Relaxed structures: NiCu2

One point defect at a time was put into NiCu2: Ni vacancy; C interstitial. The perfect cell has 27 atoms. Its lattice was held, and the atoms relaxed.

NiCu2 (Immm), relaxed in r2SCAN:
{"group": "Immm", "cell": {"a": 2.497, "b": 3.534, "c": 7.499}, "sites": [["Cu", "4i", 0, 0, 0.3344], ["Ni", "2a", 0, 0, 0]]}

A neutral Ni vacancy in NiCu2 (Immm), 27-atom cell, relaxed in r2SCAN:
{"group": "Immm", "cell": {"a": 7.492, "b": 7.499, "c": 10.602}, "sites": [["Cu", "4g", 0, 0.3333, 0], ["Cu", "8l", 0, 0.3338, 0.332], ["Cu", "8n", 0.1668, 0.1661, 0.5], ["Cu", "16o", 0.1658, 0.1641, 0.1647], ["Ni", "4e", 0.164, 0.5, 0.5], ["Ni", "4i", 0, 0, 0.3316], ["Ni", "8m", 0.1676, 0.5, 0.1665]]}

A neutral Ni vacancy in NiCu2 (Immm), 27-atom cell, relaxed in PBEsol:
{"group": "Immm", "cell": {"a": 7.47, "b": 7.477, "c": 10.568}, "sites": [["Cu", "4g", 0, 0.3331, 0], ["Cu", "8l", 0, 0.3338, 0.3321], ["Cu", "8n", 0.1668, 0.1662, 0.5], ["Cu", "16o", 0.1657, 0.1641, 0.1647], ["Ni", "4e", 0.1643, 0.5, 0.5], ["Ni", "4i", 0, 0, 0.3317], ["Ni", "8m", 0.1676, 0.5, 0.1665]]}

A neutral C interstitial in NiCu2 (Immm), 27-atom cell, relaxed in r2SCAN:
{"group": "Imm2", "cell": {"a": 7.492, "b": 10.602, "c": 7.499}, "sites": [["C", "2a", 0, 0, 0.3167], ["Cu", "2b", 0, 0.5, 0.001], ["Cu", "2b", 0, 0.5, 0.3339], ["Cu", "4c", 0.1661, 0, 0.8329], ["Cu", "4c", 0.1716, 0, 0.5077], ["Cu", "4d", 0, 0.1687, 0.9994], ["Cu", "4d", 0, 0.1785, 0.3328], ["Cu", "8e", 0.1645, 0.3318, 0.8329], ["Cu", "8e", 0.1671, 0.3331, 0.5025], ["Ni", "2b", 0, 0.5, 0.6678], ["Ni", "4c", 0.1763, 0, 0.16], ["Ni", "4d", 0, 0.168, 0.6696], ["Ni", "8e", 0.1672, 0.3349, 0.1671]]}

A neutral C interstitial in NiCu2 (Immm), 27-atom cell, relaxed in PBEsol:
{"group": "Imm2", "cell": {"a": 7.47, "b": 10.568, "c": 7.477}, "sites": [["C", "2b", 0, 0.5, 0.6813], ["Cu", "2a", 0, 0, 0.6663], ["Cu", "2a", 0, 0, 0.9992], ["Cu", "4c", 0.1661, 0.5, 0.167], ["Cu", "4c", 0.172, 0.5, 0.4923], ["Cu", "4d", 0, 0.3218, 0.6674], ["Cu", "4d", 0, 0.3315, 0.0006], ["Cu", "8e", 0.1646, 0.1681, 0.1671], ["Cu", "8e", 0.1671, 0.1668, 0.4977], ["Ni", "2a", 0, 0, 0.3325], ["Ni", "4c", 0.176, 0.5, 0.8399], ["Ni", "4d", 0, 0.3321, 0.3307], ["Ni", "8e", 0.1671, 0.1652, 0.833]]}
